Computed properties of TlInS2 (I222)

This crystal was built from TlSe (I4/mcm) by replacing Se by S, then replacing 50% of the Tl by In in an ordered pattern.

How was it computed?
We optimised the atoms and lattice with plane-wave r2SCAN in our DFT code, keeping the symmetry. We then ran the hybrid HSE06@PBE (GPAW) on the result.

Computing times, on virtual CPUs of a shared Intel Xeon (Granite Rapids) server
Method | k-points | One run
r2SCAN (our DFT code) | 5×5×5 | not given
r2SCAN (GPAW) | 5×5×5 | 10 min on 8 CPUs
mBJ (VASP) | 5×5×5 | not given
HSE06@PBE (GPAW) | 3×3×3 | 3 min on 2 CPUs
One run is the wall time to compute the 8-atom cell from scratch, at fixed geometry with those k-points, plus any analysis of its bands, orbitals and charges, which differs between methods.

A machine-learned potential finds that this structure, once disturbed, distorts and gains at least 10 meV per atom. Spin-orbit coupling is left out of the properties listed below, though the crystal holds Tl. The formation energy's elemental references include the S8 molecule.

Where are the atoms?
The crystal is orthorhombic (I222). Its primitive cell in JSON:
{"lattice_angstrom": [[-3.927, 3.9406, 3.3844], [3.927, -3.9406, 3.3844], [3.927, 3.9406, -3.3844]], "species": ["S", "S", "S", "S", "In", "In", "Tl", "Tl"], "fractional": [[0.1598, 0.6617, 0.8394], [0.3402, 0.1796, 0.5019], [0.6778, 0.8383, 0.4981], [0.8222, 0.3204, 0.1606], [0.75, 0.75, 0.0], [0.75, 0.25, 0.5], [0.25, 0.25, 0.0], [0.25, 0.75, 0.5]]}

What is known of its stability?
At 0 K, PBEsol in our DFT code finds it unstable, with imaginary vibration at the zone centre (down to 36i cm⁻¹).

What does the calculation predict?
Method | Band gap (eV) | Formation energy (eV/atom) | Volume per atom (Å³) | Harmonic-mean hole mass (m_e)
r2SCAN | 0.80 | −0.467 | 26.19 | 0.55
HSE06@PBE | 1.04 | n/a | n/a | n/a

In r2SCAN the valence edge is mainly S p and In s. PBEsol in our DFT code disagrees on the band gap, giving 0.20 eV. OptB86b-vdW in the program VASP disagrees on the band gap, giving 0.26 eV.

What has been measured?
A sample of this composition has been made, with a cell that fits P63/mmc (Range et al., 1974).